Relaxed structures: Cu2HgSnS4

Hydrostatic pressure was applied to Cu2HgSnS4. The atoms and the lattice relaxed at each pressure.

Cu2HgSnS4 (I-42m), relaxed in LDA (GPAW):
{"group": "I-42m", "cell": {"a": 5.48, "c": 10.79}, "sites": [["Cu", "4d", 0, 0.5, 0.25], ["Hg", "2a", 0, 0, 0], ["S", "8i", 0.2421, 0.2421, 0.643], ["Sn", "2b", 0, 0, 0.5]]}

Cu2HgSnS4 (I-42m), relaxed in MS1 (VASP):
{"group": "I-42m", "cell": {"a": 5.6, "c": 10.977}, "sites": [["Cu", "4d", 0, 0.5, 0.25], ["Hg", "2a", 0, 0, 0], ["S", "8i", 0.2407, 0.2407, 0.641], ["Sn", "2b", 0, 0, 0.5]]}

Cu2HgSnS4 (I-42m), relaxed in WC (SIESTA):
{"group": "I-42m", "cell": {"a": 5.589, "c": 10.88}, "sites": [["Cu", "4d", 0, 0.5, 0.25], ["Hg", "2a", 0, 0, 0], ["S", "8i", 0.2431, 0.2431, 0.6431], ["Sn", "2b", 0, 0, 0.5]]}

Cu2HgSnS4 (I-42m), at 2 GPa, relaxed in r2SCAN (VASP):
{"group": "I-42m", "cell": {"a": 5.54, "c": 10.833}, "sites": [["Cu", "4d", 0, 0.5, 0.25], ["Hg", "2a", 0, 0, 0], ["S", "8i", 0.2399, 0.2399, 0.6416], ["Sn", "2b", 0, 0, 0.5]]}

Cu2HgSnS4 (I-42m), at 2 GPa, relaxed in PBEsol (VASP):
{"group": "I-42m", "cell": {"a": 5.495, "c": 10.788}, "sites": [["Cu", "4d", 0, 0.5, 0.25], ["Hg", "2a", 0, 0, 0], ["S", "8i", 0.242, 0.242, 0.6431], ["Sn", "2b", 0, 0, 0.5]]}

Cu2HgSnS4 (I-42m), at 2 GPa, relaxed in LDA (GPAW):
{"group": "I-42m", "cell": {"a": 5.439, "c": 10.705}, "sites": [["Cu", "4d", 0, 0.5, 0.25], ["Hg", "2a", 0, 0, 0], ["S", "8i", 0.2424, 0.2424, 0.6432], ["Sn", "2b", 0, 0, 0.5]]}

Cu2HgSnS4 (I-42m), at 4 GPa, relaxed in r2SCAN (VASP):
{"group": "I-42m", "cell": {"a": 5.499, "c": 10.743}, "sites": [["Cu", "4d", 0, 0.5, 0.25], ["Hg", "2a", 0, 0, 0], ["S", "8i", 0.2403, 0.2403, 0.642], ["Sn", "2b", 0, 0, 0.5]]}

Cu2HgSnS4 (I-42m), at 4 GPa, relaxed in PBEsol (VASP):
{"group": "I-42m", "cell": {"a": 5.455, "c": 10.703}, "sites": [["Cu", "4d", 0, 0.5, 0.25], ["Hg", "2a", 0, 0, 0], ["S", "8i", 0.2423, 0.2423, 0.6433], ["Sn", "2b", 0, 0, 0.5]]}

Cu2HgSnS4 (I-42m), at 4 GPa, relaxed in LDA (GPAW):
{"group": "I-42m", "cell": {"a": 5.402, "c": 10.629}, "sites": [["Cu", "4d", 0, 0.5, 0.25], ["Hg", "2a", 0, 0, 0], ["S", "8i", 0.2426, 0.2426, 0.6434], ["Sn", "2b", 0, 0, 0.5]]}

Cu2HgSnS4 (I-42m), at 6 GPa, relaxed in r2SCAN (VASP):
{"group": "I-42m", "cell": {"a": 5.462, "c": 10.661}, "sites": [["Cu", "4d", 0, 0.5, 0.25], ["Hg", "2a", 0, 0, 0], ["S", "8i", 0.2406, 0.2406, 0.6423], ["Sn", "2b", 0, 0, 0.5]]}

Cu2HgSnS4 (I-42m), at 6 GPa, relaxed in PBEsol (VASP):
{"group": "I-42m", "cell": {"a": 5.419, "c": 10.625}, "sites": [["Cu", "4d", 0, 0.5, 0.25], ["Hg", "2a", 0, 0, 0], ["S", "8i", 0.2425, 0.2425, 0.6436], ["Sn", "2b", 0, 0, 0.5]]}

Cu2HgSnS4 (I-42m), at 6 GPa, relaxed in LDA (GPAW):
{"group": "I-42m", "cell": {"a": 5.369, "c": 10.559}, "sites": [["Cu", "4d", 0, 0.5, 0.25], ["Hg", "2a", 0, 0, 0], ["S", "8i", 0.2428, 0.2428, 0.6436], ["Sn", "2b", 0, 0, 0.5]]}

Cu2HgSnS4 (I-42m), at 8 GPa, relaxed in r2SCAN (VASP):
{"group": "I-42m", "cell": {"a": 5.429, "c": 10.586}, "sites": [["Cu", "4d", 0, 0.5, 0.25], ["Hg", "2a", 0, 0, 0], ["S", "8i", 0.2409, 0.2409, 0.6426], ["Sn", "2b", 0, 0, 0.5]]}

Cu2HgSnS4 (I-42m), at 8 GPa, relaxed in PBEsol (VASP):
{"group": "I-42m", "cell": {"a": 5.387, "c": 10.552}, "sites": [["Cu", "4d", 0, 0.5, 0.25], ["Hg", "2a", 0, 0, 0], ["S", "8i", 0.2427, 0.2427, 0.6438], ["Sn", "2b", 0, 0, 0.5]]}

Cu2HgSnS4 (I-42m), at 8 GPa, relaxed in LDA (GPAW):
{"group": "I-42m", "cell": {"a": 5.339, "c": 10.493}, "sites": [["Cu", "4d", 0, 0.5, 0.25], ["Hg", "2a", 0, 0, 0], ["S", "8i", 0.243, 0.243, 0.6438], ["Sn", "2b", 0, 0, 0.5]]}

Cu2HgSnS4 (I-42m), at 8 GPa, relaxed in MS1 (VASP):
{"group": "I-42m", "cell": {"a": 5.414, "c": 10.691}, "sites": [["Cu", "4d", 0, 0.5, 0.25], ["Hg", "2a", 0, 0, 0], ["S", "8i", 0.2422, 0.2422, 0.6422], ["Sn", "2b", 0, 0, 0.5]]}

Cu2HgSnS4 (I-42m), at 8 GPa, relaxed in WC (SIESTA):
{"group": "I-42m", "cell": {"a": 5.444, "c": 10.501}, "sites": [["Cu", "4d", 0, 0.5, 0.25], ["Hg", "2a", 0, 0, 0], ["S", "8i", 0.2439, 0.2439, 0.6442], ["Sn", "2b", 0, 0, 0.5]]}
